Relaxed structures: TaSbO5

In TaSbO5 at 12 GPa, every O atom was replaced by S or Se. Each began in the structure of TaSbO5, and the atoms and the lattice relaxed at 12 GPa within its symmetry.

TaSbO5 (Pm), at 12 GPa, relaxed in LDA (VASP):
{"group": "Pm", "cell": {"a": 3.699, "b": 3.647, "c": 6.273, "beta": 101.55}, "sites": [["O", "1a", 0.2303, 0, 0.4779], ["O", "1a", 0.2717, 0, 0.1041], ["O", "1a", 0.7015, 0, 0.8874], ["O", "1b", 0.052, 0.5, 0.7496], ["O", "1b", 0.7366, 0.5, 0.2793], ["Sb", "1a", 0.1753, 0, 0.7758], ["Ta", "1a", 0.8325, 0, 0.226]]}

TaSbS5 (Pm), at 12 GPa, relaxed in LDA (VASP):
{"group": "Pm", "cell": {"a": 4.764, "b": 3.346, "c": 8.246, "beta": 102.71}, "sites": [["S", "1a", 0.1548, 0, 0.9034], ["S", "1a", 0.8371, 0, 0.0501], ["S", "1a", 0.8486, 0, 0.5262], ["S", "1b", 0.1635, 0.5, 0.335], ["S", "1b", 0.3498, 0.5, 0.6559], ["Sb", "1a", 0.4877, 0, 0.2659], ["Ta", "1a", 0.6585, 0, 0.7634]]}

TaSbSe5 (Pm), at 12 GPa, relaxed in LDA (VASP):
{"group": "Pm", "cell": {"a": 5.09, "b": 3.362, "c": 8.662, "beta": 103.82}, "sites": [["Sb", "1a", 0.4779, 0, 0.2569], ["Se", "1a", 0.1812, 0, 0.9056], ["Se", "1a", 0.8271, 0, 0.0561], ["Se", "1a", 0.8423, 0, 0.5248], ["Se", "1b", 0.1488, 0.5, 0.3362], ["Se", "1b", 0.3466, 0.5, 0.6532], ["Ta", "1a", 0.676, 0, 0.7673]]}
